Relaxed structures: ZrNbW4

In ZrNbW4, every Nb atom was replaced by Ti, V or Mo. Each began in the structure of ZrNbW4, and the atoms and the lattice relaxed within its symmetry.

ZrNbW4 (F-43m), relaxed in LAK (VASP):
{"group": "F-43m", "cell": {"a": 7.611}, "sites": [["Nb", "4c", 0.25, 0.25, 0.25], ["W", "16e", 0.1249, 0.1249, 0.6249], ["Zr", "4a", 0, 0, 0]]}

ZrTiW4 (F-43m), relaxed in r2SCAN (our DFT code):
{"group": "F-43m", "cell": {"a": 7.538}, "sites": [["Ti", "4c", 0.25, 0.25, 0.25], ["W", "16e", 0.1249, 0.1249, 0.6249], ["Zr", "4a", 0, 0, 0]]}

ZrTiW4 (F-43m), relaxed in PBEsol (our DFT code):
{"group": "F-43m", "cell": {"a": 7.493}, "sites": [["Ti", "4c", 0.25, 0.25, 0.25], ["W", "16e", 0.1249, 0.1249, 0.6249], ["Zr", "4a", 0, 0, 0]]}

ZrTiW4 (F-43m), relaxed in LAK (VASP):
{"group": "F-43m", "cell": {"a": 7.584}, "sites": [["Ti", "4c", 0.25, 0.25, 0.25], ["W", "16e", 0.1249, 0.1249, 0.6249], ["Zr", "4a", 0, 0, 0]]}

ZrVW4 (F-43m), relaxed in PBEsol (our DFT code):
{"group": "F-43m", "cell": {"a": 7.444}, "sites": [["V", "4c", 0.25, 0.25, 0.25], ["W", "16e", 0.1248, 0.1248, 0.6248], ["Zr", "4a", 0, 0, 0]]}

ZrVW4 (F-43m), relaxed in LAK (VASP):
{"group": "F-43m", "cell": {"a": 7.536}, "sites": [["V", "4c", 0.25, 0.25, 0.25], ["W", "16e", 0.1248, 0.1248, 0.6248], ["Zr", "4a", 0, 0, 0]]}

ZrMoW4 (F-43m), relaxed in PBEsol (our DFT code):
{"group": "F-43m", "cell": {"a": 7.457}, "sites": [["Mo", "4c", 0.25, 0.25, 0.25], ["W", "16e", 0.1248, 0.1248, 0.6248], ["Zr", "4a", 0, 0, 0]]}

ZrMoW4 (F-43m), relaxed in LAK (VASP):
{"group": "F-43m", "cell": {"a": 7.555}, "sites": [["Mo", "4c", 0.25, 0.25, 0.25], ["W", "16e", 0.1246, 0.1246, 0.6246], ["Zr", "4a", 0, 0, 0]]}

ZrVW4 (F-43m), held on the lattice of ZrNbW4, relaxed in r2SCAN (our DFT code):
{"group": "F-43m", "cell": {"a": 7.553}, "sites": [["V", "4c", 0.25, 0.25, 0.25], ["W", "16e", 0.1248, 0.1248, 0.6248], ["Zr", "4a", 0, 0, 0]]}

ZrVW4 (F-43m), held on the lattice of ZrNbW4, relaxed in PBEsol (our DFT code):
{"group": "F-43m", "cell": {"a": 7.507}, "sites": [["V", "4c", 0.25, 0.25, 0.25], ["W", "16e", 0.1248, 0.1248, 0.6248], ["Zr", "4a", 0, 0, 0]]}

ZrVW4 (F-43m), held on the lattice of ZrNbW4, relaxed in LAK (VASP):
{"group": "F-43m", "cell": {"a": 7.611}, "sites": [["V", "4c", 0.25, 0.25, 0.25], ["W", "16e", 0.1248, 0.1248, 0.6248], ["Zr", "4a", 0, 0, 0]]}
